Relaxed structures: Zr4AuIn3

Films of Zr4AuIn3 with (110) faces were cut to different thicknesses. Each has the bulk's composition, and bare surfaces. Indices refer to the conventional cell of the ordered crystal (P4/mmm). The in-plane lattice was held at the bulk's, and all atoms relaxed.

Zr4AuIn3 (P4/mmm), relaxed in PBEsol:
{"group": "P4/mmm", "cell": {"a": 3.102, "c": 17.153}, "sites": [["Au", "1c", 0.5, 0.5, 0], ["In", "1d", 0.5, 0.5, 0.5], ["In", "2h", 0.5, 0.5, 0.2431], ["Zr", "2g", 0, 0, 0.1149], ["Zr", "2g", 0, 0, 0.3712]]}

Zr4AuIn3 (P4/mmm), relaxed in r2SCAN+D3(BJ):
{"group": "P4/mmm", "cell": {"a": 3.115, "c": 17.264}, "sites": [["Au", "1c", 0.5, 0.5, 0], ["In", "1d", 0.5, 0.5, 0.5], ["In", "2h", 0.5, 0.5, 0.2431], ["Zr", "2g", 0, 0, 0.1152], ["Zr", "2g", 0, 0, 0.3713]]}

The (110) surface of Zr4AuIn3 (P4/mmm), 4.4 Å film, relaxed in r2SCAN:
16
Lattice="17.3322 0 0 0 4.4326 0 0 0 15.1934" pbc="T T F"
In 4.265 0 6.433
In 13.067 0 6.433
In 8.666 0 6.453
Zr 2.053 2.216 6.544
Zr 6.453 2.216 6.507
Zr 10.879 2.216 6.507
Zr 15.279 2.216 6.544
Au 0 0 6.705
Au 0 2.216 8.489
Zr 2.053 0 8.65
Zr 15.279 0 8.65
Zr 6.453 0 8.687
Zr 10.879 0 8.687
In 8.666 2.216 8.74
In 4.265 2.216 8.76
In 13.067 2.216 8.76

The (110) surface of Zr4AuIn3 (P4/mmm), 4.4 Å film, relaxed in PBEsol:
16
Lattice="17.1526 0 0 0 4.3866 0 0 0 15.1934" pbc="T T F"
In 4.219 0 6.439
In 12.934 0 6.439
In 8.576 0 6.457
Zr 6.387 2.193 6.529
Zr 10.765 2.193 6.529
Zr 2.029 2.193 6.555
Zr 15.123 2.193 6.555
Au 0 0 6.706
Au 0 2.193 8.487
Zr 2.029 0 8.639
Zr 15.123 0 8.639
Zr 6.387 0 8.664
Zr 10.765 0 8.664
In 8.576 2.193 8.736
In 4.219 2.193 8.754
In 12.934 2.193 8.754

The (110) surface of Zr4AuIn3 (P4/mmm), 4.4 Å film, relaxed in r2SCAN+D3(BJ):
16
Lattice="17.2606 0 0 0 4.4048 0 0 0 15.1934" pbc="T T F"
In 4.252 0 6.429
In 8.63 0 6.442
In 13.009 0 6.429
Zr 2.05 2.202 6.536
Zr 6.432 2.202 6.495
Zr 10.829 2.202 6.495
Zr 15.21 2.202 6.536
Au 0 0 6.701
Au 0 2.202 8.493
Zr 2.05 0 8.658
Zr 6.432 0 8.698
Zr 10.829 0 8.698
Zr 15.21 0 8.658
In 4.252 2.202 8.765
In 8.63 2.202 8.751
In 13.009 2.202 8.765

The (110) surface of Zr4AuIn3 (P4/mmm), 6.6 Å film, relaxed in r2SCAN:
24
Lattice="17.3322 0 0 0 4.4326 0 0 0 17.3867" pbc="T T F"
In 4.217 0 6.335
In 13.115 0 6.335
In 8.666 0 6.435
Zr 1.942 2.216 6.537
Zr 6.43 2.216 6.533
Zr 10.903 2.216 6.533
Zr 15.391 2.216 6.537
Au 0 0 6.616
Zr 2.068 0 8.693
Zr 6.351 0 8.693
Zr 10.982 0 8.693
Zr 15.264 0 8.693
Au 0 2.216 8.693
In 4.205 2.216 8.693
In 8.666 2.216 8.693
In 13.127 2.216 8.693
Au 0 0 10.771
Zr 1.942 2.216 10.849
Zr 15.391 2.216 10.849
Zr 6.43 2.216 10.854
Zr 10.903 2.216 10.854
In 8.666 0 10.952
In 4.217 0 11.052
In 13.115 0 11.052

The (110) surface of Zr4AuIn3 (P4/mmm), 6.6 Å film, relaxed in PBEsol:
24
Lattice="17.1526 0 0 0 4.3866 0 0 0 17.3867" pbc="T T F"
In 4.177 0 6.358
In 12.975 0 6.358
In 8.576 0 6.454
Zr 1.927 2.193 6.556
Zr 6.369 2.193 6.573
Zr 10.784 2.193 6.573
Zr 15.226 2.193 6.556
Au 0 0 6.652
Zr 2.048 0 8.693
Zr 6.29 0 8.693
Zr 10.862 0 8.693
Zr 15.105 0 8.693
Au 0 2.193 8.693
In 4.162 2.193 8.693
In 8.576 2.193 8.693
In 12.99 2.193 8.693
Au 0 0 10.735
Zr 1.927 2.193 10.831
Zr 6.369 2.193 10.814
Zr 10.784 2.193 10.814
Zr 15.226 2.193 10.831
In 8.576 0 10.933
In 4.177 0 11.029
In 12.975 0 11.029

The (110) surface of Zr4AuIn3 (P4/mmm), 6.6 Å film, relaxed in r2SCAN+D3(BJ):
24
Lattice="17.2606 0 0 0 4.4048 0 0 0 17.3867" pbc="T T F"
In 4.207 0 6.337
In 13.053 0 6.337
In 8.63 0 6.413
Zr 1.937 2.202 6.529
Zr 6.409 2.202 6.511
Zr 10.851 2.202 6.511
Zr 15.323 2.202 6.529
Au 0 0 6.616
Zr 2.063 0 8.693
Zr 6.348 0 8.693
Zr 10.913 0 8.693
Zr 15.197 0 8.693
Au 0 2.202 8.693
In 4.199 2.202 8.693
In 8.63 2.202 8.693
In 13.062 2.202 8.693
Au 0 0 10.771
Zr 1.937 2.202 10.858
Zr 6.409 2.202 10.875
Zr 10.851 2.202 10.875
Zr 15.323 2.202 10.858
In 8.63 0 10.973
In 4.207 0 11.05
In 13.053 0 11.05

The (110) surface of Zr4AuIn3 (P4/mmm), 8.8 Å film, relaxed in r2SCAN:
32
Lattice="17.3322 0 0 0 4.4326 0 0 0 19.5801" pbc="T T F"
In 4.221 0 6.334
In 13.111 0 6.334
In 8.666 0 6.385
Zr 1.919 2.216 6.519
Zr 6.466 2.216 6.508
Zr 10.866 2.216 6.508
Zr 15.413 2.216 6.519
Au 0 0 6.661
In 4.221 2.216 8.593
In 13.111 2.216 8.593
Zr 2.048 0 8.707
Zr 6.404 0 8.697
Zr 10.929 0 8.697
Zr 15.284 0 8.707
Au 0 2.216 8.701
In 8.666 2.216 8.66
Au 0 0 10.879
In 8.666 0 10.92
Zr 2.048 2.216 10.873
Zr 6.404 2.216 10.884
Zr 10.929 2.216 10.884
Zr 15.284 2.216 10.873
In 4.221 0 10.987
In 13.111 0 10.987
Au 0 2.216 12.919
Zr 1.919 0 13.061
Zr 6.466 0 13.072
Zr 10.866 0 13.072
Zr 15.413 0 13.061
In 4.221 2.216 13.246
In 8.666 2.216 13.195
In 13.111 2.216 13.246

The (110) surface of Zr4AuIn3 (P4/mmm), 8.8 Å film, relaxed in PBEsol:
32
Lattice="17.1526 0 0 0 4.3866 0 0 0 19.5801" pbc="T T F"
In 4.18 0 6.362
In 8.576 0 6.424
In 12.972 0 6.362
Zr 1.902 2.193 6.549
Zr 15.251 2.193 6.549
Zr 6.397 2.193 6.558
Zr 10.756 2.193 6.558
Au 0 0 6.697
In 4.172 2.193 8.606
In 12.98 2.193 8.606
Zr 2.029 0 8.718
Zr 6.33 0 8.713
Zr 10.823 0 8.713
Zr 15.124 0 8.718
Au 0 2.193 8.721
In 8.576 2.193 8.679
Au 0 0 10.859
In 8.576 0 10.901
Zr 2.029 2.193 10.862
Zr 6.33 2.193 10.868
Zr 10.823 2.193 10.868
Zr 15.124 2.193 10.862
In 4.172 0 10.974
In 12.98 0 10.974
Au 0 2.193 12.883
Zr 1.902 0 13.031
Zr 6.397 0 13.023
Zr 10.756 0 13.023
Zr 15.251 0 13.031
In 4.18 2.193 13.219
In 8.576 2.193 13.156
In 12.972 2.193 13.219

The (110) surface of Zr4AuIn3 (P4/mmm), 8.8 Å film, relaxed in r2SCAN+D3(BJ):
32
Lattice="17.2606 0 0 0 4.4048 0 0 0 19.5801" pbc="T T F"
In 4.204 0 6.334
In 13.057 0 6.334
In 8.63 0 6.378
Zr 1.917 2.202 6.513
Zr 6.438 2.202 6.496
Zr 10.822 2.202 6.496
Zr 15.344 2.202 6.513
Au 0 0 6.662
In 4.207 2.202 8.597
In 13.053 2.202 8.597
Zr 2.042 0 8.708
Zr 6.384 0 8.694
Zr 10.877 0 8.694
Zr 15.218 0 8.708
Au 0 2.202 8.706
In 8.63 2.202 8.657
Au 0 0 10.874
In 8.63 0 10.923
Zr 2.042 2.202 10.872
Zr 6.384 2.202 10.886
Zr 10.877 2.202 10.886
Zr 15.218 2.202 10.872
In 4.207 0 10.983
In 13.053 0 10.983
Au 0 2.202 12.918
Zr 1.917 0 13.067
Zr 6.438 0 13.084
Zr 10.822 0 13.084
Zr 15.344 0 13.067
In 4.204 2.202 13.246
In 8.63 2.202 13.203
In 13.057 2.202 13.246

The (110) surface of Zr4AuIn3 (P4/mmm), 11.0 Å film, relaxed in r2SCAN:
40
Lattice="17.3322 0 0 0 4.4326 0 0 0 21.7734" pbc="T T F"
In 4.233 0 6.339
In 13.099 0 6.339
In 8.666 0 6.362
Zr 1.932 2.216 6.534
Zr 6.449 2.216 6.486
Zr 10.883 2.216 6.486
Zr 15.401 2.216 6.534
Au 0 0 6.606
In 4.223 2.216 8.609
In 8.666 2.216 8.612
In 13.11 2.216 8.609
Zr 2.033 0 8.695
Zr 6.422 0 8.678
Zr 10.91 0 8.678
Zr 15.299 0 8.695
Au 0 2.216 8.663
Au 0 0 10.887
In 4.237 0 10.887
In 8.666 0 10.887
In 13.095 0 10.887
Zr 2.003 2.216 10.887
Zr 6.446 2.216 10.887
Zr 10.886 2.216 10.887
Zr 15.329 2.216 10.887
Zr 2.033 0 13.078
Zr 6.422 0 13.095
Zr 10.91 0 13.095
Zr 15.299 0 13.078
Au 0 2.216 13.111
In 4.223 2.216 13.165
In 8.666 2.216 13.161
In 13.11 2.216 13.165
Au 0 0 15.167
Zr 1.932 2.216 15.239
Zr 15.401 2.216 15.239
Zr 6.449 2.216 15.288
Zr 10.883 2.216 15.288
In 4.233 0 15.435
In 8.666 0 15.412
In 13.099 0 15.435

The (110) surface of Zr4AuIn3 (P4/mmm), 11.0 Å film, relaxed in PBEsol:
40
Lattice="17.1526 0 0 0 4.3866 0 0 0 21.7734" pbc="T T F"
In 4.192 0 6.381
In 8.576 0 6.413
In 12.961 0 6.381
Zr 6.387 2.193 6.544
Zr 10.765 2.193 6.544
Zr 1.914 2.193 6.584
Zr 15.239 2.193 6.584
Au 0 0 6.659
In 4.18 2.193 8.632
In 8.576 2.193 8.646
In 12.972 2.193 8.632
Zr 2.014 0 8.722
Zr 6.354 0 8.706
Zr 10.798 0 8.706
Zr 15.139 0 8.722
Au 0 2.193 8.713
Au 0 0 10.887
In 4.196 0 10.887
In 8.576 0 10.887
In 12.957 0 10.887
Zr 1.995 2.193 10.887
Zr 6.371 2.193 10.887
Zr 10.781 2.193 10.887
Zr 15.158 2.193 10.887
Zr 2.014 0 13.051
Zr 6.354 0 13.068
Zr 10.798 0 13.068
Zr 15.139 0 13.051
Au 0 2.193 13.06
In 4.18 2.193 13.141
In 8.576 2.193 13.127
In 12.972 2.193 13.141
Au 0 0 15.114
Zr 1.914 2.193 15.19
Zr 6.387 2.193 15.229
Zr 10.765 2.193 15.229
Zr 15.239 2.193 15.19
In 4.192 0 15.393
In 8.576 0 15.36
In 12.961 0 15.393

The (110) surface of Zr4AuIn3 (P4/mmm), 11.0 Å film, relaxed in r2SCAN+D3(BJ):
40
Lattice="17.2606 0 0 0 4.4048 0 0 0 21.7734" pbc="T T F"
In 4.213 0 6.343
In 13.048 0 6.343
In 8.63 0 6.362
Zr 1.927 2.202 6.536
Zr 6.421 2.202 6.481
Zr 10.839 2.202 6.481
Zr 15.334 2.202 6.536
Au 0 0 6.618
In 4.209 2.202 8.614
In 8.63 2.202 8.615
In 13.052 2.202 8.614
Zr 2.03 0 8.702
Zr 6.399 0 8.679
Zr 10.862 0 8.679
Zr 15.23 0 8.702
Au 0 2.202 8.682
Au 0 0 10.887
In 4.224 0 10.887
In 8.63 0 10.887
In 13.037 0 10.887
Zr 2.004 2.202 10.887
Zr 6.422 2.202 10.887
Zr 10.839 2.202 10.887
Zr 15.257 2.202 10.887
Zr 2.03 0 13.071
Zr 6.399 0 13.095
Zr 10.862 0 13.095
Zr 15.23 0 13.071
Au 0 2.202 13.091
In 4.209 2.202 13.16
In 8.63 2.202 13.158
In 13.052 2.202 13.16
Au 0 0 15.155
Zr 1.927 2.202 15.238
Zr 15.334 2.202 15.238
Zr 6.421 2.202 15.292
Zr 10.839 2.202 15.292
In 4.213 0 15.431
In 8.63 0 15.412
In 13.048 0 15.431
